Relaxed structures: Ga3PAsSb

The amount of Pb in Ga3PAsSb was varied, by putting it in place of one Ga atom (next to 2 P and 2 Sb) in cells of 30 and 12 atoms. In each cell the atoms and the lattice relaxed.

Pb substituting for Ga (next to 2 P and 2 Sb) in Ga3PAsSb (Imm2), 6.67% Pb, spin-polarized, relaxed in PBEsol (VASP):
30
Lattice="0 -4.1296 -8.1383 0 -8.2688 4.0738 -8.6452 2.0696 -6.1061" pbc="T T T"
Sb -7.16 -4.112 -10.201
Sb -7.309 -8.257 -10.009
Ga -5.532 -4.176 -8.168
Ga -5.532 -8.216 -8.106
P -4.24 -6.196 -8.137
Ga -0.185 -4.159 -8.101
P -4.248 -2.149 -8.135
Sb -7.309 -4.135 -6.266
Ga -2.952 -10.331 -6.1
Sb -7.16 -8.281 -6.073
As -1.539 -8.291 -6.119
Ga -2.93 -6.255 -6.101
As -1.595 -4.157 -6.064
Ga -2.918 -2.039 -6.127
Sb -7.193 0.003 -6.105
Ga -0.149 -8.21 -4.08
P -4.151 -6.49 -4.052
Pb -5.493 -4.132 -4.068
Ga -0.136 -4.132 -4.068
P -4.151 -1.773 -4.084
Ga -5.546 0.147 -4.094
Ga -5.546 -8.41 -4.043
As -1.595 -4.106 -2.073
As -1.526 -8.266 -2.031
Ga -2.918 -6.224 -2.009
Ga -2.93 -2.008 -2.035
Ga -0.149 -8.321 0.017
P -4.248 -6.114 -0.002
Ga -0.185 -4.104 -0.036
As -1.539 -8.24 2.056

Pb substituting for Ga (next to 2 P and 2 Sb) in Ga3PAsSb (Imm2), 16.7% Pb, relaxed in PBEsol (VASP):
12
Lattice="0 4.2484 -4.0769 0 -4.2488 -4.0774 -8.7127 2.1242 -2.0385" pbc="T T T"
As -1.587 -0.016 -6.174
Sb -7.369 4.215 -6.212
Ga -2.911 2.124 -6.116
Sb -7.369 0.033 -6.019
P -4.179 -1.862 -4.076
Ga -5.616 0 -4.077
Ga -0.255 0 -4.077
P -4.179 1.862 -4.078
Pb -5.457 4.248 -4.077
Ga -0.123 4.248 -4.077
As -1.587 0.015 -1.98
Ga -2.931 2.124 -2.038
